Relaxed structures: Hf2Pd9Sn

One point defect at a time was put into Hf2Pd9Sn: Hf-on-Pd antisite (site 4 of 4); Hf vacancy; Pd-on-Hf antisite. The perfect cell has 24 atoms. Its lattice was held, and the atoms relaxed.

Hf2Pd9Sn (P4/mmm), relaxed in r2SCAN:
{"group": "P4/mmm", "cell": {"a": 3.986, "c": 11.972}, "sites": [["Hf", "2g", 0, 0, 0.3334], ["Pd", "1c", 0.5, 0.5, 0], ["Pd", "2e", 0, 0.5, 0.5], ["Pd", "2h", 0.5, 0.5, 0.3345], ["Pd", "4i", 0, 0.5, 0.1707], ["Sn", "1a", 0, 0, 0]]}

Hf2Pd9Sn (P4/mmm), relaxed in PBEsol:
{"group": "P4/mmm", "cell": {"a": 3.96, "c": 11.891}, "sites": [["Hf", "2g", 0, 0, 0.3335], ["Pd", "1c", 0.5, 0.5, 0], ["Pd", "2e", 0, 0.5, 0.5], ["Pd", "2h", 0.5, 0.5, 0.3343], ["Pd", "4i", 0, 0.5, 0.1703], ["Sn", "1a", 0, 0, 0]]}

A neutral Hf-on-Pd antisite (site 4 of 4) in Hf2Pd9Sn (P4/mmm), 24-atom cell, relaxed in r2SCAN:
24
Lattice="-3.9861 3.9861 0 -3.9861 -3.9861 0 3.9861 0 11.9718" pbc="T T T"
Hf -3.986 -1.993 1.877
Pd -5.979 0 2.045
Pd -1.993 0 2.045
Pd -3.986 1.993 2.106
Pd -2.127 -1.993 4.031
Pd -1.859 1.993 4.031
Hf 0 -0.142 4.099
Hf -3.986 0.142 4.099
Pd 0 -1.993 6.018
Pd -1.993 0 6.008
Pd 1.993 0 6.008
Pd 0 1.993 6.032
Pd -1.984 -1.993 7.958
Hf -3.986 -0.004 8.016
Hf 0 0.004 8.016
Pd -2.002 1.993 7.958
Pd 0 -1.993 9.907
Pd -1.993 0 9.905
Pd 1.993 0 9.905
Pd 0 1.993 9.867
Sn 0 0.163 11.886
Sn 0 3.823 11.886
Pd -1.922 -1.993 11.953
Pd 1.922 -1.993 11.953

A neutral Hf-on-Pd antisite (site 4 of 4) in Hf2Pd9Sn (P4/mmm), 24-atom cell, relaxed in PBEsol:
24
Lattice="-3.9605 3.9605 0 -3.9605 -3.9605 0 3.9605 0 11.8911" pbc="T T T"
Hf -3.96 -1.98 1.873
Pd -5.941 0 2.029
Pd -1.98 0 2.029
Pd -3.96 1.98 2.079
Pd -2.096 -1.98 4.006
Pd -1.864 1.98 4.006
Hf 0 -0.131 4.067
Hf -3.96 0.131 4.067
Pd 0 -1.98 5.976
Pd -1.98 0 5.968
Pd 1.98 0 5.968
Pd 0 1.98 5.985
Pd -1.972 -1.98 7.907
Pd -1.989 1.98 7.907
Hf -3.96 -0.003 7.958
Hf 0 0.003 7.958
Pd 0 -1.98 9.847
Pd -1.98 0 9.843
Pd 1.98 0 9.843
Pd 0 1.98 9.803
Sn 0 0.152 11.807
Sn 0 3.808 11.807
Pd -1.915 -1.98 11.871
Pd 1.915 -1.98 11.871

A neutral Hf vacancy in Hf2Pd9Sn (P4/mmm), 24-atom cell, relaxed in r2SCAN:
{"group": "I4mm", "cell": {"a": 5.637, "c": 23.944}, "sites": [["Hf", "2a", 0, 0, 0.3328], ["Hf", "2a", 0, 0, 0.6666], ["Hf", "2a", 0, 0, 0.8287], ["Pd", "4b", 0, 0.5, 0.1672], ["Pd", "4b", 0, 0.5, 0.3324], ["Pd", "4b", 0, 0.5, 0.4995], ["Pd", "8c", 0.2482, 0.2482, 0.2489], ["Pd", "8c", 0.2486, 0.2486, 0.086], ["Pd", "8c", 0.2494, 0.2494, 0.4147], ["Sn", "2a", 0, 0, 0.0016], ["Sn", "2a", 0, 0, 0.5069]]}

A neutral Hf vacancy in Hf2Pd9Sn (P4/mmm), 24-atom cell, relaxed in PBEsol:
{"group": "I4mm", "cell": {"a": 5.601, "c": 23.782}, "sites": [["Hf", "2a", 0, 0, 0.3325], ["Hf", "2a", 0, 0, 0.6666], ["Hf", "2a", 0, 0, 0.8289], ["Pd", "4b", 0, 0.5, 0.1671], ["Pd", "4b", 0, 0.5, 0.3325], ["Pd", "4b", 0, 0.5, 0.4997], ["Pd", "8c", 0.248, 0.248, 0.2487], ["Pd", "8c", 0.2481, 0.2481, 0.0862], ["Pd", "8c", 0.2494, 0.2494, 0.4149], ["Sn", "2a", 0, 0, 0.0016], ["Sn", "2a", 0, 0, 0.5062]]}

A neutral Pd-on-Hf antisite in Hf2Pd9Sn (P4/mmm), 24-atom cell, relaxed in r2SCAN:
{"group": "I4mm", "cell": {"a": 5.637, "c": 23.944}, "sites": [["Hf", "2a", 0, 0, 0.333], ["Hf", "2a", 0, 0, 0.666], ["Hf", "2a", 0, 0, 0.8313], ["Pd", "2a", 0, 0, 0.1666], ["Pd", "4b", 0, 0.5, 0.1671], ["Pd", "4b", 0, 0.5, 0.3331], ["Pd", "4b", 0, 0.5, 0.499], ["Pd", "8c", 0.2485, 0.2485, 0.415], ["Pd", "8c", 0.2498, 0.2498, 0.5846], ["Pd", "8c", 0.2499, 0.2499, 0.7503], ["Sn", "2a", 0, 0, 0.5052], ["Sn", "2a", 0, 0, 0.9997]]}

A neutral Pd-on-Hf antisite in Hf2Pd9Sn (P4/mmm), 24-atom cell, relaxed in PBEsol:
{"group": "I4mm", "cell": {"a": 5.601, "c": 23.782}, "sites": [["Hf", "2a", 0, 0, 0.3329], ["Hf", "2a", 0, 0, 0.6662], ["Hf", "2a", 0, 0, 0.8313], ["Pd", "2a", 0, 0, 0.1666], ["Pd", "4b", 0, 0.5, 0.1671], ["Pd", "4b", 0, 0.5, 0.3331], ["Pd", "4b", 0, 0.5, 0.4993], ["Pd", "8c", 0.2486, 0.2486, 0.4152], ["Pd", "8c", 0.2498, 0.2498, 0.2501], ["Pd", "8c", 0.2498, 0.2498, 0.0846], ["Sn", "2a", 0, 0, 0.5045], ["Sn", "2a", 0, 0, 0.9999]]}
